Tetragonal Cd2Sn2SeTe3 from first principles

Cd2Sn2SeTe3 was derived from Pb2Sn2SeTe3 (P4/mmm; itself made from PbSnTe2 by substitution) by replacing Pb by Cd.

How was it computed?
We optimised the atoms and lattice with plane-wave PBE in VASP, keeping the symmetry. For comparison we relaxed it with the machine-learned potential MACE-MPA-0.

Computing times, on virtual CPUs of a shared server
Method | k-points | One run
PBE (VASP) | 8×8×3 | 2.5 min on 2 CPUs
MACE-MPA-0 | n/a | under 1 s on 1 CPU
One run is the wall time to compute the 8-atom cell from scratch, at fixed geometry with those k-points, plus any analysis of its bands, orbitals and charges, which differs between methods.

A machine-learned potential finds that this structure, once disturbed, distorts and gains at least 25 meV per atom. The density of states is a broadened average over interpolated bands, and can be 20% or more from the value at the Fermi level itself.

What does the calculation predict?
Method | Formation energy (eV/atom) | Volume per atom (Å³) | Bulk modulus (GPa) | Density of states at E_F (states/eV per atom)
PBE | −0.318 | 29.46 | n/a | 0.21
MACE-MPA-0 | −0.339 | 29.44 | 40 | n/a

It has no band gap in PBE, and the states at the Fermi level are mainly Te p and Sn s.

What is known of its stability?
At 0 K, MACE-MPA-0 finds it unstable, with imaginary vibration at the zone centre (down to 53i cm⁻¹).

Where are the atoms?
{"space_group": "P4/mmm (No. 123)", "abc_angstrom": [4.352, 4.352, 12.444], "angles": [90, 90, 90], "sites": [["Se", "1b", 0, 0, 0.5], ["Sn", "1c", 0.5, 0.5, 0], ["Sn", "1d", 0.5, 0.5, 0.5], ["Te", "1a", 0, 0, 0], ["Te", "2h", 0.5, 0.5, 0.2507], ["Cd", "2g", 0, 0, 0.2613]]}